Relaxed structures: SnO

In SnO, one Sn atom in 16 was replaced by Al, Ga or Sb. All runs used one cell of 32 atoms, in which the atoms and the lattice relaxed.

Al substituting for Sn in SnO (P4/nmm), 1 in 16, relaxed in PBE+D3(BJ) (VASP):
{"group": "I4mm", "cell": {"a": 10.794, "c": 9.346}, "sites": [["Al", "2a", 0, 0, 0.1021], ["O", "8c", 0.119, 0.119, 0.1263], ["O", "8c", 0.1246, 0.1246, 0.6129], ["O", "16e", 0.1256, 0.374, 0.6237], ["Sn", "2a", 0, 0, 0.4867], ["Sn", "4b", 0, 0.5, 0.497], ["Sn", "8c", 0.247, 0.247, 0.9943], ["Sn", "8d", 0, 0.2443, 0.745], ["Sn", "8d", 0, 0.2584, 0.2534]]}

Ga substituting for Sn in SnO (P4/nmm), 1 in 16, relaxed in PBE+D3(BJ) (VASP):
{"group": "I4mm", "cell": {"a": 10.755, "c": 9.426}, "sites": [["Ga", "2a", 0, 0, 0.0086], ["O", "8c", 0.1238, 0.1238, 0.123], ["O", "8c", 0.1252, 0.1252, 0.6241], ["O", "16e", 0.1252, 0.3747, 0.6255], ["Sn", "2a", 0, 0, 0.5002], ["Sn", "4b", 0, 0.5, 0.0023], ["Sn", "8c", 0.248, 0.248, 0.0013], ["Sn", "8d", 0, 0.2468, 0.2465], ["Sn", "8d", 0, 0.2472, 0.7508]]}
